Computed properties of Mn2AuPd (Pmmm)

Mn2AuPd was built from Mn2PtPd (Pmmm; itself made from PtMn by substitution) by replacing Pt by Au.

How was it computed?
The geometry is from PBE (our DFT code, 420 eV cutoff) under symmetry constraints. Single-point runs followed with all-electron LDA (VWN) (FLEUR). Values from r2SCAN (our DFT code) follow a separate relaxation.

Computing times, on virtual CPUs of a shared Intel Xeon (Granite Rapids) server
Method | k-points | One run
PBE (our DFT code) | 9×9×7 | 2.1 min on 6 CPUs
LDA (VWN) (FLEUR) | 9×9×7 | not given
r2SCAN (our DFT code) | 9×9×7 | 76 s on 6 CPUs
One run is the wall time to compute the 8-atom cell from scratch, at fixed geometry with those k-points, plus any analysis of its bands, orbitals and charges, which differs between methods.

The density of states is a broadened average over interpolated bands, and can be 20% or more from the value at the Fermi level itself. The formation energy's elemental references include antiferromagnetic fcc Mn. Bulk Mn2AuPd was computed with one antiparallel order, which can lower its symmetry. At its relaxed geometry under PBE, the parallel order ends about 260 meV per magnetic atom higher, and no other order was tried.

What does the calculation predict?
Property | Method and value
Formation energy (eV/atom) | PBE gives −0.181, r2SCAN gives −0.425
Volume per atom (Å³) | PBE gives 15.25, r2SCAN gives 15.46
Density of states within 0.4 eV of E_F (states/eV per atom) | PBE gives 0.49, r2SCAN gives 0.42, LDA (VWN) gives 0.53

It has no band gap in PBE. The machine-learned potential PET-OMat-S has no result, as it relaxes the crystal to another structure.

Where are the atoms?
The crystal is orthorhombic (Pmmm). Its 8-atom cell in fractional coordinates:
a, b, c = 4.811, 4.811, 5.571 Å; α, β, γ = 90°, 90°, 108.93°
Mn 0 0 0.2402
Mn 0 0 0.7598
Mn 0.5 0.5 0.2402
Mn 0.5 0.5 0.7598
Pd 0.5 0 0
Pd 0 0.5 0
Au 0.5 0 0.5
Au 0 0.5 0.5